Trigonal Al2HfZrSi2 from first principles

This crystal was derived from Mg2HfZrSi2 (P-3m1; itself made from ZrBeSi by substitution) by replacing Mg by Al.

Method
Structure relaxed by PBE in the program VASP.

Computing times, on virtual CPUs of a shared server
Method | k-points | One run
PBE (VASP) | 10×10×6 | 72 s on 1 CPU
One run is the wall time to compute the 6-atom cell from scratch, at fixed geometry with those k-points, plus any analysis of its bands, orbitals and charges, which differs between methods.

A machine-learned potential finds that this structure, once disturbed, distorts and gains at least 243 meV per atom. The density of states is a broadened average over interpolated bands, and can be 20% or more from the value at the Fermi level itself.

Structure
The crystal is trigonal (P-3m1). Its primitive cell in POSCAR format:
Al2HfZrSi2
1.0
4.4786 0 0
-2.2393 3.8786 0
0 0 5.8216
Al Si Zr Hf
2 2 1 1
Direct
0.6667 0.3333 0.7524
0.3333 0.6667 0.2476
0.6667 0.3333 0.2426
0.3333 0.6667 0.7574
0 0 0.5
0 0 0

Properties
Formation energy (eV/atom): PBE gives −0.291
Volume per atom (Å³): PBE gives 16.85
Density of states at E_F (states/eV per atom): PBE gives 0.75

It has no band gap in PBE, and the states at the Fermi level are mainly Zr d and Hf d. The machine-learned potential SevenNet-l3i5 has no result, as it relaxes the crystal to another structure.